Relaxed structures: BaIn2Sb

In BaIn2Sb, every In atom was replaced by Zn, Ga or Cd. Each began in the structure of BaIn2Sb, and the atoms and the lattice relaxed within its symmetry.

BaIn2Sb (P4mm), relaxed in AM05 (VASP):
{"group": "P4mm", "cell": {"a": 4.558, "c": 6.266}, "sites": [["Ba", "1a", 0, 0, 0.0003], ["In", "2c", 0, 0.5, 0.4575], ["Sb", "1b", 0.5, 0.5, 0.7956]]}

BaIn2Sb (P4mm), relaxed in r2SCAN+D3(BJ) (VASP):
{"group": "P4mm", "cell": {"a": 4.561, "c": 6.386}, "sites": [["Ba", "1a", 0, 0, 0.0056], ["In", "2c", 0, 0.5, 0.4578], ["Sb", "1b", 0.5, 0.5, 0.7897]]}

BaIn2Sb (P4mm), relaxed in SCAN+rVV10 (VASP):
{"group": "P4mm", "cell": {"a": 4.547, "c": 6.36}, "sites": [["Ba", "1a", 0, 0, 0.0063], ["In", "2c", 0, 0.5, 0.4579], ["Sb", "1b", 0.5, 0.5, 0.7887]]}

BaIn2Sb (P4mm), relaxed in HISS (our DFT code):
{"group": "P4mm", "cell": {"a": 4.599, "c": 6.398}, "sites": [["Ba", "1a", 0, 0, 0.0051], ["In", "2c", 0, 0.5, 0.4598], ["Sb", "1b", 0.5, 0.5, 0.7863]]}

BaIn2Sb (P4mm), relaxed in HSE06 (our DFT code):
{"group": "P4mm", "cell": {"a": 4.621, "c": 6.369}, "sites": [["Ba", "1a", 0, 0, 0.0027], ["In", "2c", 0, 0.5, 0.459], ["Sb", "1b", 0.5, 0.5, 0.7903]]}

BaZn2Sb (P4mm), unstable to distortion according to a learned potential, relaxed in PBEsol (our DFT code):
{"group": "P4mm", "cell": {"a": 4.159, "c": 6.428}, "sites": [["Ba", "1a", 0, 0, 0.0132], ["Sb", "1b", 0.5, 0.5, 0.753], ["Zn", "2c", 0, 0.5, 0.4723]]}

BaZn2Sb (P4mm), unstable to distortion according to a learned potential, relaxed in AM05 (VASP):
{"group": "P4mm", "cell": {"a": 4.171, "c": 6.459}, "sites": [["Ba", "1a", 0, 0, 0.012], ["Sb", "1b", 0.5, 0.5, 0.7531], ["Zn", "2c", 0, 0.5, 0.4729]]}

BaZn2Sb (P4mm), unstable to distortion according to a learned potential, relaxed in r2SCAN+D3(BJ) (VASP):
{"group": "P4mm", "cell": {"a": 4.181, "c": 6.505}, "sites": [["Ba", "1a", 0, 0, 0.0148], ["Sb", "1b", 0.5, 0.5, 0.7505], ["Zn", "2c", 0, 0.5, 0.4728]]}

BaZn2Sb (P4mm), unstable to distortion according to a learned potential, relaxed in SCAN+rVV10 (VASP):
{"group": "P4mm", "cell": {"a": 4.178, "c": 6.487}, "sites": [["Ba", "1a", 0, 0, 0.0154], ["Sb", "1b", 0.5, 0.5, 0.7478], ["Zn", "2c", 0, 0.5, 0.4739]]}

BaZn2Sb (P4mm), unstable to distortion according to a learned potential, relaxed in HISS (our DFT code):
{"group": "P4mm", "cell": {"a": 4.239, "c": 6.571}, "sites": [["Ba", "1a", 0, 0, 0.0094], ["Sb", "1b", 0.5, 0.5, 0.749], ["Zn", "2c", 0, 0.5, 0.4763]]}

BaZn2Sb (P4mm), unstable to distortion according to a learned potential, relaxed in HSE06 (our DFT code):
{"group": "P4mm", "cell": {"a": 4.255, "c": 6.56}, "sites": [["Ba", "1a", 0, 0, 0.0087], ["Sb", "1b", 0.5, 0.5, 0.752], ["Zn", "2c", 0, 0.5, 0.4751]]}

BaGa2Sb (P4mm), relaxed in PBEsol (our DFT code):
{"group": "P4mm", "cell": {"a": 4.266, "c": 6.277}, "sites": [["Ba", "1a", 0, 0, 0.0248], ["Ga", "2c", 0, 0.5, 0.4602], ["Sb", "1b", 0.5, 0.5, 0.7658]]}

BaGa2Sb (P4mm), relaxed in AM05 (VASP):
{"group": "P4mm", "cell": {"a": 4.277, "c": 6.299}, "sites": [["Ba", "1a", 0, 0, 0.0244], ["Ga", "2c", 0, 0.5, 0.4607], ["Sb", "1b", 0.5, 0.5, 0.7651]]}

BaGa2Sb (P4mm), relaxed in r2SCAN+D3(BJ) (VASP):
{"group": "P4mm", "cell": {"a": 4.298, "c": 6.337}, "sites": [["Ba", "1a", 0, 0, 0.0271], ["Ga", "2c", 0, 0.5, 0.4611], ["Sb", "1b", 0.5, 0.5, 0.7617]]}

BaGa2Sb (P4mm), relaxed in SCAN+rVV10 (VASP):
{"group": "P4mm", "cell": {"a": 4.259, "c": 6.362}, "sites": [["Ba", "1a", 0, 0, 0.0298], ["Ga", "2c", 0, 0.5, 0.4604], ["Sb", "1b", 0.5, 0.5, 0.7603]]}

BaGa2Sb (P4mm), relaxed in HISS (our DFT code):
{"group": "P4mm", "cell": {"a": 4.368, "c": 6.297}, "sites": [["Ba", "1a", 0, 0, 0.0235], ["Ga", "2c", 0, 0.5, 0.4633], ["Sb", "1b", 0.5, 0.5, 0.7609]]}

BaGa2Sb (P4mm), relaxed in HSE06 (our DFT code):
{"group": "P4mm", "cell": {"a": 4.381, "c": 6.29}, "sites": [["Ba", "1a", 0, 0, 0.0216], ["Ga", "2c", 0, 0.5, 0.4626], ["Sb", "1b", 0.5, 0.5, 0.764]]}

BaCd2Sb (P4mm), unstable to distortion according to a learned potential, relaxed in PBEsol (our DFT code):
{"group": "P4mm", "cell": {"a": 4.405, "c": 6.452}, "sites": [["Ba", "1a", 0, 0, 0.9918], ["Cd", "2c", 0, 0.5, 0.468], ["Sb", "1b", 0.5, 0.5, 0.7832]]}

BaCd2Sb (P4mm), unstable to distortion according to a learned potential, relaxed in AM05 (VASP):
{"group": "P4mm", "cell": {"a": 4.427, "c": 6.481}, "sites": [["Ba", "1a", 0, 0, 0.9902], ["Cd", "2c", 0, 0.5, 0.4686], ["Sb", "1b", 0.5, 0.5, 0.7835]]}

BaCd2Sb (P4mm), unstable to distortion according to a learned potential, relaxed in r2SCAN+D3(BJ) (VASP):
{"group": "P4mm", "cell": {"a": 4.435, "c": 6.555}, "sites": [["Ba", "1a", 0, 0, 0.9945], ["Cd", "2c", 0, 0.5, 0.4678], ["Sb", "1b", 0.5, 0.5, 0.7808]]}

BaCd2Sb (P4mm), unstable to distortion according to a learned potential, relaxed in SCAN+rVV10 (VASP):
{"group": "P4mm", "cell": {"a": 4.421, "c": 6.545}, "sites": [["Ba", "1a", 0, 0, 0.9965], ["Cd", "2c", 0, 0.5, 0.4689], ["Sb", "1b", 0.5, 0.5, 0.7765]]}

BaCd2Sb (P4mm), unstable to distortion according to a learned potential, relaxed in HISS (our DFT code):
{"group": "P4mm", "cell": {"a": 4.477, "c": 6.615}, "sites": [["Ba", "1a", 0, 0, 0.9894], ["Cd", "2c", 0, 0.5, 0.4721], ["Sb", "1b", 0.5, 0.5, 0.7772]]}

BaCd2Sb (P4mm), unstable to distortion according to a learned potential, relaxed in HSE06 (our DFT code):
{"group": "P4mm", "cell": {"a": 4.496, "c": 6.589}, "sites": [["Ba", "1a", 0, 0, 0.9879], ["Cd", "2c", 0, 0.5, 0.4709], ["Sb", "1b", 0.5, 0.5, 0.7812]]}

BaCd2Sb (P4mm), held on the lattice of BaIn2Sb, relaxed in r2SCAN (our DFT code):
{"group": "P4mm", "cell": {"a": 4.594, "c": 6.444}, "sites": [["Ba", "1a", 0, 0, 0.9866], ["Cd", "2c", 0, 0.5, 0.4695], ["Sb", "1b", 0.5, 0.5, 0.7853]]}

BaCd2Sb (P4mm), held on the lattice of BaIn2Sb, relaxed in PBEsol (our DFT code):
{"group": "P4mm", "cell": {"a": 4.542, "c": 6.246}, "sites": [["Ba", "1a", 0, 0, 0.9828], ["Cd", "2c", 0, 0.5, 0.4681], ["Sb", "1b", 0.5, 0.5, 0.792]]}

BaCd2Sb (P4mm), held on the lattice of BaIn2Sb, relaxed in AM05 (VASP):
{"group": "P4mm", "cell": {"a": 4.558, "c": 6.266}, "sites": [["Ba", "1a", 0, 0, 0.981], ["Cd", "2c", 0, 0.5, 0.4685], ["Sb", "1b", 0.5, 0.5, 0.7928]]}

BaCd2Sb (P4mm), held on the lattice of BaIn2Sb, relaxed in r2SCAN+D3(BJ) (VASP):
{"group": "P4mm", "cell": {"a": 4.561, "c": 6.385}, "sites": [["Ba", "1a", 0, 0, 0.9875], ["Cd", "2c", 0, 0.5, 0.4681], ["Sb", "1b", 0.5, 0.5, 0.7873]]}

BaCd2Sb (P4mm), held on the lattice of BaIn2Sb, relaxed in SCAN+rVV10 (VASP):
{"group": "P4mm", "cell": {"a": 4.547, "c": 6.359}, "sites": [["Ba", "1a", 0, 0, 0.9892], ["Cd", "2c", 0, 0.5, 0.4694], ["Sb", "1b", 0.5, 0.5, 0.7829]]}

BaCd2Sb (P4mm), held on the lattice of BaIn2Sb, relaxed in HISS (our DFT code):
{"group": "P4mm", "cell": {"a": 4.599, "c": 6.398}, "sites": [["Ba", "1a", 0, 0, 0.9823], ["Cd", "2c", 0, 0.5, 0.4718], ["Sb", "1b", 0.5, 0.5, 0.785]]}

BaCd2Sb (P4mm), held on the lattice of BaIn2Sb, relaxed in HSE06 (our DFT code):
{"group": "P4mm", "cell": {"a": 4.62, "c": 6.369}, "sites": [["Ba", "1a", 0, 0, 0.9801], ["Cd", "2c", 0, 0.5, 0.4704], ["Sb", "1b", 0.5, 0.5, 0.79]]}
